Relaxed structures from a DFT study of interstitial C in Pb2ZrTiO6 (R3m)

They can include metastable forms and reference structures, such as a clean host or a free molecule. Learned potentials proposed many of the starting structures, and made any amorphous part.

A periodic cell (CO78Pb26Ti13Zr13, charge +4), relaxed in r2SCAN:
131
Lattice="11.4679 -3.3105 4.7477 8.6009 1.6552 -9.4954 2.867 8.2762 9.4954" pbc="T T T"
O 9.967 2.417 -7.593
Ti 8.656 1.646 -6.239
O 7.219 0.733 -5.306
O 12.939 0.783 -5.266
O 15.78 0.863 -5.265
O 8.455 3.294 -5.289
O 10.064 0.917 -5.234
Pb 11.577 3.387 -4.82
Zr 17.273 -0.038 -3.886
Zr 11.554 0.048 -3.837
Zr 8.647 4.961 -3.845
O 12.931 -1.086 -2.904
O 15.645 -0.817 -2.858
O 10.073 4.002 -2.851
O 7.015 4.129 -2.851
O 12.763 4.179 -2.859
O 18.693 -0.99 -2.833
O 5.805 1.699 -2.804
O 11.49 1.738 -2.766
O 17.156 1.685 -2.816
Pb 14.677 1.711 -2.694
Pb 8.88 1.646 -2.508
Pb 11.583 6.624 -2.445
Ti 5.868 3.049 -1.589
Ti 14.392 -1.705 -1.517
Ti 11.471 3.366 -1.501
Ti 17.226 3.379 -1.492
O 8.562 0.035 -0.565
O 14.224 -0.038 -0.565
O 11.341 5.022 -0.594
O 2.839 -0.015 -0.542
O 4.383 2.43 -0.527
O 15.791 2.43 -0.517
O 18.611 2.45 -0.536
O 10.063 2.467 -0.533
O 17.203 4.938 -0.5
O 12.97 7.352 -0.531
O 10.083 7.513 -0.486
O 7.186 2.627 -0.437
O 12.898 2.735 -0.417
Pb 17.467 0.156 -0.29
Pb 14.411 5.163 -0.199
Pb 8.69 5.007 -0.061
Pb 11.365 -0.09 -0.045
Pb 5.764 0.023 -0.005
Zr 14.165 1.581 0.559
Zr 2.918 1.692 0.881
Zr 8.63 1.674 0.899
Zr 11.55 6.572 0.922
O 7.127 5.548 1.748
O 12.999 5.412 1.802
O 11.587 -1.554 1.882
O 4.33 0.702 1.929
O 10.08 0.673 1.901
O 7.059 0.813 1.903
O 12.793 0.88 1.889
O 8.711 3.387 1.939
O 20.105 3.43 1.88
Pb 17.662 3.684 1.947
O 15.677 5.651 1.882
O 9.915 5.802 1.888
O 18.715 5.756 1.876
O 11.592 8.305 1.943
O 15.758 0.753 1.983
O 2.817 3.382 1.957
Pb 14.23 -1.726 2.32
Pb 8.645 -1.637 2.303
Pb 11.457 3.32 2.311
Pb 5.779 3.444 2.267
Pb 8.699 8.265 2.26
Pb 14.387 8.49 2.3
O 14.977 2.775 2.373
C 15.767 1.822 2.72
Ti 11.484 0.014 3.243
Ti 8.603 4.955 3.224
Ti 5.786 0.046 3.266
Ti 20.185 4.982 3.291
Ti 14.377 5.091 3.342
O 16.587 1.823 3.722
O 18.664 4.054 4.148
O 8.46 6.62 4.14
O 10.06 -0.885 4.187
O 12.92 -0.821 4.194
O 11.39 1.628 4.236
O 7.153 4.115 4.172
O 12.938 4.061 4.192
O 4.304 4.152 4.208
O 10.001 4.176 4.232
O 20.008 6.606 4.209
O 14.154 6.691 4.155
O 5.668 1.627 4.263
O 15.742 4.46 4.428
Pb 8.711 1.671 4.682
Pb 5.82 6.64 4.656
Pb 11.53 6.737 4.695
Pb 17.27 6.697 4.655
Pb 14.034 1.637 4.881
Zr 5.769 3.332 5.628
Zr 11.437 3.402 5.645
Zr 17.162 3.413 5.58
Zr 8.62 8.275 5.571
O 9.919 2.42 6.637
O 15.651 2.431 6.618
O 10.062 7.297 6.617
O 7.113 7.366 6.641
O 12.79 7.471 6.635
O 7.2 2.342 6.675
O 12.854 2.376 6.726
O 17.375 4.982 6.721
O 5.726 5.057 6.657
O 11.495 5.069 6.705
O 4.405 7.412 6.686
Pb 14.398 5.074 7.01
Pb 8.68 5.151 7.019
Pb 11.554 0.106 7.071
Ti 14.37 1.676 8.043
Ti 5.763 6.642 7.978
Ti 11.47 6.662 8.009
O 15.8 5.714 8.922
O 12.92 0.767 8.975
O 14.261 3.287 8.997
O 7.165 5.765 8.951
O 10.026 5.816 8.955
O 18.651 5.839 8.979
O 12.9 5.863 8.992
Pb 11.623 3.43 9.392
Pb 2.954 8.256 9.487
Zr 8.593 5.039 10.379
Zr 14.385 4.956 10.377
O 12.818 4.147 11.414
O 8.612 6.722 11.426

A periodic cell (CO78Pb26Ti13Zr13), relaxed in r2SCAN:
131
Lattice="11.4679 -3.3105 4.7477 8.6009 1.6552 -9.4954 2.867 8.2762 9.4954" pbc="T T T"
O 9.955 2.46 -7.651
Ti 8.615 1.59 -6.228
O 10.072 0.72 -5.357
O 15.759 0.772 -5.395
O 7.197 0.849 -5.275
O 12.917 0.812 -5.305
O 8.907 3.191 -5.241
Pb 11.381 3.214 -4.811
Zr 11.465 -0.026 -3.861
Zr 17.221 -0.019 -3.887
Zr 8.611 4.94 -3.874
O 16.839 1.8 -3.071
O 15.675 -0.869 -2.912
O 11.365 1.745 -2.877
O 5.694 1.768 -2.906
O 10.205 4.175 -2.911
O 13.003 -0.878 -2.846
O 18.736 -0.743 -2.764
O 12.885 4.017 -2.779
O 7.164 4.057 -2.824
Pb 14.39 1.572 -2.524
Pb 8.593 1.673 -2.459
Pb 11.326 6.563 -2.443
Ti 17.053 3.382 -1.625
Ti 14.295 -1.676 -1.524
Ti 5.747 3.322 -1.517
Ti 11.478 3.303 -1.489
C 18.437 2.006 -0.846
O 16.95 5.131 -0.651
O 2.815 0.05 -0.595
O 8.636 0.003 -0.571
O 14.428 0 -0.579
O 4.271 2.522 -0.605
O 7.125 2.453 -0.575
O 9.95 2.547 -0.604
O 15.607 2.605 -0.642
O 11.458 4.981 -0.559
O 12.769 2.407 -0.487
O 10.053 7.495 -0.521
O 12.9 7.508 -0.513
Pb 17.058 -0.185 -0.096
Pb 5.747 -0.074 -0.061
Pb 8.571 4.952 -0.051
Pb 14.384 4.955 -0.061
Pb 11.458 0.057 -0.031
O 18.397 2.995 -0.041
Zr 2.915 1.642 0.84
Zr 8.59 1.65 0.854
Zr 14.323 1.664 0.851
Zr 11.459 6.596 0.892
Zr 17.21 6.581 0.855
O 15.914 0.855 1.827
O 11.439 -1.531 1.884
O 12.858 0.743 1.882
O 4.4 0.799 1.878
O 7.084 0.784 1.863
O 10.167 0.874 1.857
O 2.769 3.405 1.878
O 8.498 3.42 1.87
O 14.335 3.414 1.884
O 20.274 3.409 1.942
O 9.964 5.704 1.898
O 18.717 5.705 1.865
O 7.294 5.823 1.863
O 12.985 5.785 1.936
O 15.673 5.76 1.891
O 11.452 8.399 1.861
Pb 8.621 -1.75 2.3
Pb 14.315 -1.644 2.3
Pb 5.782 3.243 2.288
Pb 11.444 3.303 2.329
Pb 8.504 8.21 2.276
Pb 14.358 8.187 2.296
Pb 17.059 3.302 2.37
Ti 5.729 -0.058 3.215
Ti 11.466 0 3.249
Ti 20.052 4.918 3.249
Ti 8.573 4.961 3.245
Ti 14.286 4.964 3.264
O 7.083 4.214 4.132
O 10.011 -0.774 4.178
O 12.881 -0.801 4.193
O 5.831 1.646 4.167
O 17.234 1.65 4.202
O 11.527 1.675 4.18
O 4.208 4.107 4.224
O 9.982 4.111 4.204
O 15.743 4.107 4.212
O 18.633 4.144 4.187
O 12.865 4.166 4.189
O 8.586 6.641 4.168
O 14.377 6.596 4.206
O 20.076 6.626 4.177
Pb 8.425 1.571 4.585
Pb 14.243 1.659 4.707
Pb 5.722 6.605 4.723
Pb 11.478 6.577 4.724
Pb 17.228 6.603 4.697
Zr 5.636 3.304 5.6
Zr 8.607 8.244 5.624
Zr 11.37 3.254 5.658
Zr 17.154 3.287 5.656
O 7.294 2.581 6.503
O 13.025 2.527 6.591
O 11.495 5.039 6.631
O 5.771 5.067 6.641
O 17.265 5.06 6.64
O 4.374 7.407 6.632
O 7.054 7.437 6.597
O 10.128 7.407 6.643
O 12.824 7.353 6.61
O 15.7 2.384 6.679
O 9.974 2.355 6.751
Pb 11.664 -0.278 6.96
Pb 14.158 4.909 7.008
Pb 8.42 4.954 7.019
Ti 14.302 1.649 7.996
Ti 5.693 6.629 8.004
Ti 11.438 6.62 7.999
O 12.789 0.906 8.879
O 14.28 3.312 8.945
O 12.898 5.767 8.913
O 7.166 5.928 8.942
O 18.696 5.853 8.9
O 10.046 5.825 8.963
O 15.81 5.804 8.964
Pb 2.911 8.182 9.436
Pb 11.617 3.387 9.469
Zr 14.366 4.999 10.37
O 8.573 6.723 11.343
O 12.811 4.171 11.379

A periodic cell (CO78Pb26Ti13Zr13, charge -2), relaxed in r2SCAN:
131
Lattice="11.4679 -3.3105 4.7477 8.6009 1.6552 -9.4954 2.867 8.2762 9.4954" pbc="T T T"
O 10.039 2.33 -7.582
Ti 8.642 1.644 -6.205
O 10.05 0.658 -5.335
O 7.199 0.831 -5.277
O 15.752 0.784 -5.317
O 12.899 0.872 -5.302
O 8.899 3.148 -5.133
Pb 11.389 3.31 -4.784
Zr 11.477 0.009 -3.85
Zr 17.229 -0.027 -3.855
Zr 8.569 4.982 -3.88
O 16.964 1.785 -2.993
O 13.03 -0.827 -2.854
O 11.365 1.777 -2.868
O 10.245 4.23 -2.899
O 15.73 -0.905 -2.835
O 12.921 4.012 -2.774
O 18.781 -0.697 -2.732
O 5.731 1.716 -2.716
O 7.216 4.024 -2.748
Pb 14.385 1.692 -2.474
Pb 11.29 6.553 -2.453
Pb 8.588 1.72 -2.427
Ti 14.348 -1.652 -1.489
Ti 5.755 3.315 -1.467
Ti 11.482 3.323 -1.482
Ti 17.211 3.309 -1.532
C 18.469 1.946 -0.763
O 14.387 0.009 -0.555
O 2.918 0.08 -0.581
O 4.264 2.583 -0.553
O 9.965 2.583 -0.583
O 15.598 2.646 -0.603
O 16.984 5.135 -0.621
O 8.659 0.019 -0.546
O 12.794 2.421 -0.496
O 7.143 2.478 -0.48
O 11.477 5.001 -0.549
O 10.07 7.516 -0.488
O 12.912 7.598 -0.469
Pb 17.207 0.038 -0.122
Pb 14.48 4.911 -0.077
Pb 5.719 -0.024 -0.029
Pb 11.488 0.036 -0.02
Pb 8.596 4.947 -0.014
Pb 11.52 9.833 -0.018
O 18.511 3.124 0.059
Zr 2.864 1.674 0.901
Zr 8.6 1.662 0.896
Zr 14.351 1.657 0.881
Zr 11.505 6.601 0.906
Zr 17.227 6.612 0.885
O 11.461 -1.514 1.887
O 7.146 0.74 1.917
O 4.446 0.844 1.869
O 12.879 0.759 1.912
O 10.194 0.874 1.873
O 15.969 0.903 1.857
O 2.94 3.426 1.911
O 8.574 3.432 1.902
O 14.316 3.422 1.889
O 9.995 5.727 1.913
O 15.732 5.705 1.911
O 18.755 5.709 1.864
O 7.314 5.845 1.917
O 11.393 8.393 1.88
O 20.324 3.408 2.001
O 13.025 5.838 1.975
Pb 8.631 -1.682 2.337
Pb 14.35 -1.65 2.343
Pb 5.677 3.295 2.323
Pb 11.479 3.295 2.338
Pb 17.118 3.313 2.342
Pb 8.618 8.188 2.333
Pb 14.34 8.25 2.319
Ti 5.749 -0.016 3.255
Ti 11.484 0.014 3.273
Ti 20.088 4.943 3.279
Ti 8.602 4.965 3.279
Ti 14.328 4.98 3.28
O 10.015 -0.77 4.177
O 12.908 -0.827 4.19
O 5.834 1.668 4.191
O 11.541 1.682 4.185
O 17.262 1.66 4.249
O 4.259 4.113 4.243
O 10.027 4.109 4.216
O 15.741 4.092 4.233
O 7.142 4.21 4.194
O 12.891 4.17 4.201
O 18.653 4.173 4.207
O 8.679 6.625 4.21
O 14.46 6.599 4.236
O 20.104 6.645 4.202
Pb 8.47 1.633 4.661
Pb 14.339 1.666 4.739
Pb 11.447 6.642 4.733
Pb 17.199 6.62 4.734
Pb 5.784 6.706 4.734
Zr 5.697 3.349 5.648
Zr 11.455 3.316 5.654
Zr 17.203 3.312 5.655
Zr 8.625 8.336 5.663
O 7.306 2.523 6.547
O 13.054 2.503 6.625
O 17.18 5.09 6.618
O 7.129 7.394 6.627
O 10.169 7.44 6.643
O 12.873 7.351 6.649
O 4.452 7.488 6.641
O 10.013 2.399 6.723
O 15.742 2.42 6.698
O 5.79 5.072 6.717
O 11.487 5.061 6.656
Pb 11.427 0.026 7.012
Pb 8.498 4.959 7.053
Pb 14.293 5.002 7.062
Ti 14.335 1.686 8.019
Ti 5.73 6.637 8.032
Ti 11.473 6.643 8.015
O 12.861 0.894 8.909
O 18.583 5.667 8.938
O 12.919 5.801 8.944
O 15.765 5.831 8.929
O 14.349 3.326 8.974
O 10.066 5.824 8.97
O 7.185 5.934 8.997
Pb 11.55 3.389 9.473
Zr 14.368 4.996 10.396
O 12.857 4.165 11.431
O 8.589 6.727 11.392

A periodic cell (CO78Pb26Ti13Zr13, charge -1, atomic moments summing to 0.7 μB), relaxed in r2SCAN:
131
Lattice="11.4679 -3.3105 4.7477 8.6009 1.6552 -9.4954 2.867 8.2762 9.4954" pbc="T T T"
O 9.985 2.374 -7.614
Ti 8.617 1.626 -6.217
O 15.739 0.78 -5.36
O 10.035 0.684 -5.347
O 12.886 0.845 -5.309
O 7.162 0.857 -5.289
O 8.892 3.177 -5.193
Pb 11.366 3.267 -4.798
Zr 11.458 -0.011 -3.854
Zr 17.205 -0.02 -3.874
Zr 8.572 4.963 -3.872
O 16.879 1.795 -3.037
O 15.695 -0.893 -2.87
O 13.005 -0.846 -2.854
O 11.352 1.765 -2.879
O 10.212 4.209 -2.91
O 18.751 -0.701 -2.759
O 5.712 1.754 -2.83
O 12.89 4.015 -2.776
O 7.16 4.057 -2.789
Pb 14.368 1.617 -2.498
Pb 8.575 1.67 -2.44
Pb 11.294 6.55 -2.445
Ti 17.115 3.347 -1.576
Ti 14.307 -1.67 -1.5
Ti 5.732 3.312 -1.49
Ti 11.466 3.309 -1.488
C 18.435 1.959 -0.799
O 8.627 0.016 -0.567
O 14.392 0.009 -0.572
O 2.84 0.064 -0.59
O 4.252 2.535 -0.584
O 9.941 2.567 -0.597
O 15.593 2.621 -0.63
O 11.45 4.987 -0.557
O 16.946 5.131 -0.635
O 12.769 2.414 -0.496
O 7.113 2.459 -0.533
O 10.04 7.491 -0.514
O 12.89 7.543 -0.49
Pb 17.126 -0.061 -0.089
Pb 14.409 4.935 -0.067
Pb 5.721 -0.052 -0.046
Pb 11.448 0.032 -0.028
O 18.439 3.061 -0.006
Pb 8.571 4.952 -0.032
Pb 11.503 9.857 -0.026
Zr 2.872 1.66 0.883
Zr 8.585 1.655 0.873
Zr 14.316 1.658 0.864
Zr 11.462 6.604 0.897
Zr 17.205 6.592 0.869
O 15.921 0.876 1.838
O 11.444 -1.524 1.882
O 4.406 0.813 1.871
O 7.09 0.773 1.886
O 12.851 0.752 1.898
O 10.161 0.862 1.863
O 2.836 3.418 1.9
O 8.499 3.421 1.885
O 14.311 3.42 1.879
O 9.957 5.703 1.898
O 15.675 5.744 1.893
O 18.711 5.697 1.868
O 7.279 5.832 1.89
O 11.383 8.396 1.872
O 20.287 3.415 1.959
O 12.98 5.807 1.951
Pb 8.616 -1.722 2.316
Pb 14.317 -1.651 2.325
Pb 5.758 3.258 2.308
Pb 11.459 3.309 2.336
Pb 8.552 8.221 2.315
Pb 14.334 8.217 2.301
Pb 17.072 3.292 2.355
Ti 5.719 -0.038 3.231
Ti 11.461 0.009 3.261
Ti 20.049 4.931 3.261
Ti 8.575 4.97 3.263
Ti 14.294 4.974 3.268
O 9.998 -0.776 4.172
O 12.88 -0.817 4.192
O 5.821 1.66 4.183
O 11.514 1.675 4.187
O 17.219 1.652 4.225
O 4.214 4.115 4.242
O 9.988 4.112 4.207
O 15.726 4.106 4.215
O 18.626 4.148 4.194
O 7.094 4.21 4.162
O 12.865 4.162 4.192
O 8.619 6.634 4.189
O 14.394 6.6 4.219
O 20.066 6.635 4.186
Pb 8.428 1.603 4.625
Pb 14.273 1.661 4.727
Pb 11.459 6.613 4.73
Pb 17.19 6.605 4.723
Pb 5.745 6.652 4.737
Zr 5.651 3.325 5.63
Zr 8.602 8.286 5.644
Zr 11.39 3.288 5.654
Zr 17.163 3.299 5.653
O 7.291 2.558 6.53
O 13.012 2.503 6.602
O 11.481 5.053 6.649
O 17.188 5.077 6.625
O 4.395 7.44 6.633
O 7.075 7.421 6.619
O 10.136 7.425 6.64
O 12.828 7.364 6.626
O 9.979 2.375 6.735
O 15.689 2.42 6.686
O 5.772 5.072 6.678
Pb 11.5 -0.099 6.999
Pb 14.216 4.938 7.045
Pb 8.422 4.95 7.036
Ti 14.31 1.656 8.005
Ti 5.691 6.636 8.025
Ti 11.436 6.619 8.007
O 12.798 0.905 8.887
O 18.611 5.744 8.922
O 12.894 5.796 8.933
O 15.763 5.81 8.941
O 14.286 3.322 8.953
O 10.037 5.826 8.966
O 7.157 5.93 8.969
Pb 11.572 3.362 9.469
Zr 14.346 4.991 10.384
O 12.81 4.174 11.403
O 8.571 6.725 11.366

A periodic cell (CO78Pb26Ti13Zr13, charge +1, atomic moments summing to 0.7 μB), relaxed in r2SCAN:
131
Lattice="11.4679 -3.3105 4.7477 8.6009 1.6552 -9.4954 2.867 8.2762 9.4954" pbc="T T T"
O 9.879 2.517 -7.616
Ti 8.621 1.652 -6.259
O 7.2 0.794 -5.297
O 15.79 0.795 -5.342
O 10.057 0.893 -5.306
O 8.509 3.36 -5.335
O 12.937 0.863 -5.246
Pb 11.475 3.265 -4.772
Zr 11.461 -0.019 -3.89
Zr 17.22 0.088 -3.853
Zr 8.583 4.933 -3.832
O 15.712 -0.906 -2.889
O 18.667 -0.906 -2.851
O 5.648 1.739 -2.869
O 11.458 1.752 -2.874
O 17.151 1.825 -2.879
O 12.862 4.027 -2.853
O 7.005 4.06 -2.854
O 10.094 4.117 -2.875
O 13.026 -0.754 -2.818
Pb 14.167 1.538 -2.515
Pb 8.629 1.617 -2.426
Pb 11.487 6.68 -2.434
Ti 14.333 -1.668 -1.495
Ti 5.758 3.342 -1.495
Ti 11.52 3.311 -1.472
O 15.72 2.755 -0.7
O 8.662 0.007 -0.573
O 7.167 2.395 -0.59
O 12.887 2.401 -0.56
O 10.04 2.497 -0.556
O 10.023 7.41 -0.553
O 12.866 7.424 -0.577
O 2.826 -0.054 -0.468
O 14.448 0.014 -0.547
O 11.503 4.94 -0.533
O 4.414 2.333 -0.407
O 17.948 2.448 -0.293
Pb 17.272 -0.232 -0.159
Pb 5.763 0.107 -0.072
Pb 14.344 5.09 -0.076
Pb 11.527 0.066 -0.036
Pb 8.627 5.022 -0.015
C 16.661 2.188 0.14
Zr 14.506 1.624 0.905
Zr 2.909 1.658 0.879
Zr 8.63 1.669 0.85
Zr 11.481 6.629 0.904
O 12.817 0.795 1.824
O 11.418 -1.544 1.906
O 7.07 0.757 1.852
O 10.096 0.805 1.931
O 2.698 3.418 1.907
O 8.446 3.396 1.898
O 14.227 3.373 1.887
O 19.958 3.396 1.884
O 15.748 5.628 1.864
O 9.98 5.688 1.913
O 7.288 5.823 1.876
O 13.041 5.784 1.859
O 18.736 5.784 1.911
O 11.45 8.391 1.885
O 4.309 0.727 1.982
Pb 11.732 3.274 2.186
Pb 5.848 3.403 2.215
Pb 8.681 -1.643 2.31
Pb 14.422 -1.527 2.317
O 15.565 0.6 2.298
Pb 17.263 3.448 2.349
Pb 8.627 8.338 2.264
Pb 14.512 8.372 2.26
Ti 5.766 0.022 3.243
Ti 11.52 0.025 3.24
Ti 14.38 5.013 3.231
Ti 8.62 4.985 3.26
Ti 20.08 4.998 3.268
O 12.853 4.225 4.129
O 7.035 4.254 4.107
O 10.072 -0.776 4.216
O 12.957 -0.791 4.167
O 5.821 1.664 4.172
O 11.552 1.682 4.16
O 4.149 4.087 4.245
O 15.689 4.07 4.238
O 8.645 6.603 4.223
O 14.42 6.631 4.18
O 20.149 6.65 4.173
O 17.245 1.619 4.277
O 9.882 4.026 4.272
O 18.66 4.245 4.293
Pb 8.667 1.716 4.429
Pb 11.446 -3.294 4.713
Pb 14.413 1.693 4.653
Pb 5.735 6.604 4.711
Pb 11.438 6.677 4.711
Pb 17.274 6.683 4.701
Zr 5.675 3.339 5.555
Zr 11.542 3.373 5.557
Zr 8.586 8.261 5.631
Zr 17.203 3.343 5.659
O 7.403 2.638 6.443
O 13.082 2.587 6.592
O 5.69 5.048 6.616
O 11.422 5.094 6.611
O 10.127 7.449 6.646
O 12.82 7.387 6.611
O 10.17 2.319 6.679
O 15.749 2.353 6.705
O 17.108 5.096 6.658
O 4.37 7.373 6.65
O 7.097 7.351 6.665
Pb 11.673 -0.091 6.927
Pb 8.56 5.139 7.017
Pb 14.323 4.939 7.063
Ti 8.652 1.926 7.618
Ti 14.309 1.671 7.986
Ti 11.483 6.618 8.009
Ti 5.705 6.655 8.016
O 8.677 3.413 8.814
O 12.672 0.949 8.883
O 14.345 3.319 8.936
O 12.879 5.739 8.932
O 18.637 5.756 8.914
O 7.096 5.737 8.96
O 15.763 5.847 8.962
O 10.02 5.886 8.953
Pb 11.558 3.33 9.455
Zr 8.647 4.983 10.341
Zr 14.369 4.999 10.391
O 12.852 4.038 11.37
O 8.493 6.691 11.408

A periodic cell (CO78Pb26Ti13Zr13, charge +3, atomic moments summing to 0.8 μB), relaxed in r2SCAN:
131
Lattice="11.4679 -3.3105 4.7477 8.6009 1.6552 -9.4954 2.867 8.2762 9.4954" pbc="T T T"
O 9.898 2.511 -7.629
Ti 8.662 1.675 -6.266
O 8.552 3.389 -5.381
O 15.713 0.747 -5.305
O 7.111 0.944 -5.309
O 12.887 0.853 -5.336
O 9.994 0.893 -5.242
Pb 11.58 3.22 -4.84
Zr 11.466 -0.037 -3.925
Zr 17.199 0.148 -3.853
Zr 8.689 4.877 -3.827
O 15.762 -0.976 -2.897
O 18.67 -0.895 -2.913
O 13.072 -0.771 -2.894
O 5.628 1.694 -2.874
O 11.606 1.719 -2.877
O 7.134 3.942 -2.872
O 12.818 4.099 -2.906
O 10.148 4.02 -2.847
O 17.16 1.766 -2.7
Pb 14.111 1.53 -2.56
Pb 8.585 1.625 -2.474
Pb 11.581 6.62 -2.465
Ti 5.773 3.358 -1.565
Ti 14.323 -1.649 -1.496
Ti 11.52 3.318 -1.501
O 2.894 -0.018 -0.556
O 8.687 -0.035 -0.571
O 14.425 0.06 -0.61
O 7.132 2.387 -0.6
O 10.097 2.454 -0.559
O 13.027 2.511 -0.603
O 11.533 4.944 -0.569
O 12.871 7.449 -0.585
O 4.284 2.522 -0.533
O 9.982 7.367 -0.534
O 18.314 2.528 -0.338
O 16.074 2.581 -0.313
Pb 17.216 -0.337 -0.142
Pb 11.368 -0.058 -0.073
Pb 5.784 -0.027 -0.072
Pb 14.276 4.994 -0.076
Pb 8.659 5.094 -0.099
C 17.196 2.383 0.247
Zr 2.927 1.636 0.832
Zr 8.604 1.676 0.791
Zr 14.266 1.584 0.932
Zr 11.484 6.693 0.877
O 10.012 5.628 1.845
O 13 5.732 1.823
O 7.3 5.75 1.846
O 11.301 -1.568 1.88
O 7.097 0.704 1.86
O 12.76 0.708 1.859
O 15.774 0.706 1.941
O 4.365 0.756 1.889
O 10.025 0.793 1.944
O 8.48 3.333 1.927
O 19.965 3.329 1.895
O 2.701 3.401 1.868
O 14.289 3.376 1.873
O 15.715 5.688 1.851
O 18.715 5.709 1.886
O 11.418 8.391 1.93
Pb 5.86 3.377 2.211
Pb 11.543 3.476 2.185
Pb 14.588 8.265 2.208
Pb 8.666 8.511 2.185
Pb 8.668 -1.59 2.281
Pb 14.505 -1.644 2.272
Pb 17.308 3.488 2.481
Ti 5.774 0.027 3.214
Ti 11.498 0 3.233
Ti 8.613 5.03 3.206
Ti 14.38 4.978 3.198
Ti 20.13 5.011 3.233
O 5.716 1.654 4.141
O 9.989 4.045 4.123
O 7.112 4.215 4.132
O 12.86 4.229 4.113
O 14.369 6.631 4.131
O 12.841 -0.875 4.19
O 9.994 -0.786 4.198
O 11.451 1.656 4.156
O 17.247 1.664 4.165
Pb 8.872 1.831 4.164
O 4.21 4.099 4.167
O 15.739 4.103 4.212
O 18.632 4.185 4.237
O 8.68 6.609 4.183
O 20.135 6.608 4.171
Pb 11.443 -3.203 4.679
Pb 14.477 1.628 4.659
Pb 5.721 6.612 4.698
Pb 11.518 6.636 4.679
Pb 17.305 6.706 4.672
Zr 5.685 3.339 5.518
Zr 11.59 3.354 5.534
Zr 8.619 8.208 5.595
Zr 17.221 3.352 5.685
O 10.027 2.419 6.504
O 15.742 2.322 6.619
O 7.218 2.52 6.579
O 13.07 2.555 6.595
O 5.63 5.067 6.583
O 11.412 5.081 6.572
O 7.103 7.336 6.618
O 4.399 7.427 6.624
O 12.867 7.35 6.62
O 10.171 7.462 6.619
O 17.113 5.058 6.707
Pb 11.715 -0.131 6.913
Pb 14.354 4.94 7.049
Pb 8.619 5.105 7.009
Ti 8.62 1.902 7.499
Ti 14.318 1.657 7.973
Ti 5.733 6.63 7.986
Ti 11.495 6.594 7.973
O 8.683 3.354 8.788
O 12.763 0.932 8.906
O 14.392 3.317 8.91
O 7.125 5.747 8.905
O 12.881 5.724 8.913
O 18.629 5.83 8.95
O 10.001 5.869 8.902
O 15.733 5.895 8.956
Pb 11.557 3.257 9.457
Zr 8.645 4.913 10.295
Zr 14.357 4.967 10.376
O 8.487 6.666 11.34
O 12.845 3.987 11.359

A periodic cell (CO78Pb26Ti13Zr13, charge +2), relaxed in r2SCAN:
131
Lattice="11.4679 -3.3105 4.7477 8.6009 1.6552 -9.4954 2.867 8.2762 9.4954" pbc="T T T"
O 9.947 2.462 -7.624
Ti 8.605 1.69 -6.246
O 12.922 0.793 -5.33
O 15.765 0.829 -5.314
O 7.157 0.865 -5.321
O 10.054 0.868 -5.337
O 8.62 3.347 -5.274
Pb 11.451 3.354 -4.796
Zr 11.452 0.048 -3.883
Zr 8.599 5.025 -3.945
Zr 17.189 0.021 -3.844
O 12.95 -0.87 -2.862
O 15.648 -0.877 -2.854
O 5.751 1.81 -2.903
O 11.437 1.815 -2.901
O 7.098 4.195 -2.881
O 10.105 4.222 -2.871
O 12.789 4.153 -2.87
O 18.735 -0.831 -2.846
O 17.128 1.751 -2.848
Pb 8.591 1.699 -2.47
Pb 11.596 6.521 -2.461
Pb 14.359 1.669 -2.445
Ti 14.341 -1.648 -1.5
Ti 5.736 3.319 -1.508
Ti 11.469 3.325 -1.503
Ti 17.183 3.311 -1.549
O 2.832 -0.01 -0.594
O 8.6 -0.005 -0.582
O 14.331 0 -0.575
O 4.305 2.453 -0.605
O 7.169 2.488 -0.592
O 10.019 2.509 -0.588
O 12.891 2.486 -0.578
O 15.766 2.5 -0.564
O 18.66 2.53 -0.632
O 11.499 4.973 -0.552
O 12.921 7.431 -0.565
O 10.052 7.435 -0.471
Pb 11.461 -0.023 -0.05
Pb 5.753 -0.025 -0.049
Pb 17.214 0.051 -0.043
Pb 8.615 4.934 -0.023
Pb 14.363 4.947 -0.044
Zr 8.596 1.662 0.847
Zr 2.899 1.645 0.865
Zr 14.314 1.642 0.858
Zr 11.506 6.625 0.909
O 4.392 0.687 1.837
O 12.808 0.707 1.837
O 20.073 3.663 1.82
O 18.93 5.638 1.832
O 11.372 -1.629 1.865
O 7.097 0.749 1.861
O 10.091 0.738 1.852
O 15.864 0.824 1.873
O 2.944 3.363 1.886
O 8.589 3.411 1.855
O 14.365 3.396 1.869
O 7.261 5.741 1.894
O 9.978 5.729 1.891
O 15.798 5.693 1.864
O 13.065 5.762 1.865
O 11.484 8.393 1.894
Pb 14.313 -1.655 2.298
Pb 8.598 -1.504 2.284
Pb 17.06 3.237 2.291
Pb 5.742 3.331 2.301
Pb 11.45 3.321 2.271
Pb 14.346 8.277 2.302
Pb 8.635 8.288 2.351
Ti 5.733 -0.01 3.237
Ti 11.461 -0.007 3.231
Ti 8.605 4.977 3.24
Ti 14.346 4.97 3.243
Ti 20.078 4.968 3.573
O 11.475 1.66 4.099
O 10.033 4.099 4.124
O 12.891 4.142 4.116
O 10.019 -0.797 4.196
O 12.889 -0.846 4.17
O 17.194 1.65 4.193
O 5.691 1.653 4.152
O 7.166 4.144 4.18
O 15.756 4.11 4.188
O 4.286 4.164 4.188
O 8.625 6.624 4.197
O 14.357 6.62 4.183
O 18.625 4.133 4.267
O 20.074 6.628 4.287
Pb 11.456 6.653 4.647
Pb 11.515 -3.261 4.734
Pb 14.342 1.639 4.651
Pb 8.597 1.664 4.65
Pb 5.74 6.622 4.715
Pb 17.136 6.665 4.722
Zr 5.744 3.304 5.604
Zr 11.472 3.318 5.558
Zr 8.592 8.313 5.63
Zr 17.194 3.302 5.651
O 13.031 2.332 6.444
O 11.43 5.167 6.431
O 9.897 2.366 6.463
O 7.221 2.424 6.623
O 15.688 2.418 6.64
O 5.723 5.065 6.622
O 17.115 5.068 6.646
O 4.3 7.362 6.606
O 7.062 7.407 6.617
O 10.098 7.461 6.636
O 12.805 7.452 6.612
Pb 11.479 0.003 6.98
Pb 8.563 5.027 6.99
Pb 14.432 5.038 6.982
Ti 14.358 1.644 7.941
Ti 11.469 6.669 7.924
Ti 5.72 6.618 7.994
Pb 11.512 3.381 8.537
O 10.065 5.731 8.841
O 12.859 0.879 8.851
O 8.679 3.324 8.852
O 14.226 3.315 8.853
O 12.843 5.716 8.851
O 7.197 5.794 8.935
O 15.711 5.791 8.943
O 18.61 5.781 8.926
Zr 8.639 4.945 10.293
Zr 14.303 4.942 10.297
C 11.474 3.329 10.766
O 12.614 3.983 11.345
O 8.696 6.648 11.356
